Relaxed structures: BeZnSi2As4

In BeZnSi2As4, every As atom was replaced by Sb or Bi. Each began in the structure of BeZnSi2As4, and the atoms and the lattice relaxed within its symmetry.

BeZnSi2As4 (I-4), relaxed in optB88-vdW (VASP):
{"group": "I-4", "cell": {"a": 5.515, "c": 10.937}, "sites": [["As", "8g", 0.2361, 0.2456, 0.1194], ["Be", "2a", 0, 0, 0], ["Si", "2b", 0, 0, 0.5], ["Si", "2c", 0, 0.5, 0.25], ["Zn", "2d", 0, 0.5, 0.75]]}

BeZnSi2As4 (I-4), relaxed in N12 (VASP):
{"group": "I-4", "cell": {"a": 5.414, "c": 10.716}, "sites": [["As", "8g", 0.2357, 0.2477, 0.1191], ["Be", "2a", 0, 0, 0], ["Si", "2b", 0, 0, 0.5], ["Si", "2c", 0, 0.5, 0.25], ["Zn", "2d", 0, 0.5, 0.75]]}

BeZnSi2As4 (I-4), relaxed in r2SCAN+SOC (our DFT code):
{"group": "I-4", "cell": {"a": 5.463, "c": 10.813}, "sites": [["As", "8g", 0.2373, 0.248, 0.1198], ["Be", "2a", 0, 0, 0], ["Si", "2b", 0, 0, 0.5], ["Si", "2c", 0, 0.5, 0.25], ["Zn", "2d", 0, 0.5, 0.75]]}

BeZnSi2As4 (I-4), relaxed in SCAN0 (VASP):
{"group": "I-4", "cell": {"a": 5.428, "c": 10.742}, "sites": [["As", "8g", 0.237, 0.2492, 0.1197], ["Be", "2a", 0, 0, 0], ["Si", "2b", 0, 0, 0.5], ["Si", "2c", 0, 0.5, 0.25], ["Zn", "2d", 0, 0.5, 0.75]]}

BeZnSi2Sb4 (I-4), relaxed in optB88-vdW (VASP):
{"group": "I-4", "cell": {"a": 5.981, "c": 11.926}, "sites": [["Be", "2a", 0, 0, 0], ["Sb", "8g", 0.2378, 0.2394, 0.1203], ["Si", "2b", 0, 0, 0.5], ["Si", "2c", 0, 0.5, 0.25], ["Zn", "2d", 0, 0.5, 0.75]]}

BeZnSi2Sb4 (I-4), relaxed in r2SCAN+SOC (our DFT code):
{"group": "I-4", "cell": {"a": 5.933, "c": 11.812}, "sites": [["Be", "2a", 0, 0, 0], ["Sb", "8g", 0.2388, 0.2415, 0.1207], ["Si", "2b", 0, 0, 0.5], ["Si", "2c", 0, 0.5, 0.25], ["Zn", "2d", 0, 0.5, 0.75]]}

BeZnSi2Sb4 (I-4), relaxed in SCAN0 (VASP):
{"group": "I-4", "cell": {"a": 5.891, "c": 11.727}, "sites": [["Be", "2a", 0, 0, 0], ["Sb", "8g", 0.2388, 0.2423, 0.1206], ["Si", "2b", 0, 0, 0.5], ["Si", "2c", 0, 0.5, 0.25], ["Zn", "2d", 0, 0.5, 0.75]]}

BeZnSi2Bi4 (I-4), relaxed in PBEsol (our DFT code):
{"group": "I-4", "cell": {"a": 6.103, "c": 12.214}, "sites": [["Be", "2a", 0, 0, 0], ["Bi", "8g", 0.2368, 0.7617, 0.8795], ["Si", "2b", 0, 0, 0.5], ["Si", "2c", 0, 0.5, 0.25], ["Zn", "2d", 0, 0.5, 0.75]]}

BeZnSi2Bi4 (I-4), relaxed in optB88-vdW (VASP):
{"group": "I-4", "cell": {"a": 6.184, "c": 12.388}, "sites": [["Be", "2a", 0, 0, 0], ["Bi", "8g", 0.2367, 0.7624, 0.8797], ["Si", "2b", 0, 0, 0.5], ["Si", "2c", 0, 0.5, 0.25], ["Zn", "2d", 0, 0.5, 0.75]]}

BeZnSi2Bi4 (I-4), relaxed in N12 (VASP):
{"group": "I-4", "cell": {"a": 6.127, "c": 12.237}, "sites": [["Be", "2a", 0, 0, 0], ["Bi", "8g", 0.2382, 0.2406, 0.1204], ["Si", "2b", 0, 0, 0.5], ["Si", "2c", 0, 0.5, 0.25], ["Zn", "2d", 0, 0.5, 0.75]]}

BeZnSi2Bi4 (I-4), relaxed in r2SCAN+SOC (our DFT code):
{"group": "I-4", "cell": {"a": 6.142, "c": 12.31}, "sites": [["Be", "2a", 0, 0, 0], ["Bi", "8g", 0.2371, 0.7616, 0.8794], ["Si", "2b", 0, 0, 0.5], ["Si", "2c", 0, 0.5, 0.25], ["Zn", "2d", 0, 0.5, 0.75]]}

BeZnSi2Bi4 (I-4), relaxed in HSE06 (our DFT code):
{"group": "I-4", "cell": {"a": 6.122, "c": 12.194}, "sites": [["Be", "2a", 0, 0, 0], ["Bi", "8g", 0.2378, 0.2399, 0.1203], ["Si", "2b", 0, 0, 0.5], ["Si", "2c", 0, 0.5, 0.25], ["Zn", "2d", 0, 0.5, 0.75]]}

BeZnSi2Bi4 (I-4), relaxed in SCAN0 (VASP):
{"group": "I-4", "cell": {"a": 6.069, "c": 12.117}, "sites": [["Be", "2a", 0, 0, 0], ["Bi", "8g", 0.239, 0.2398, 0.1208], ["Si", "2b", 0, 0, 0.5], ["Si", "2c", 0, 0.5, 0.25], ["Zn", "2d", 0, 0.5, 0.75]]}
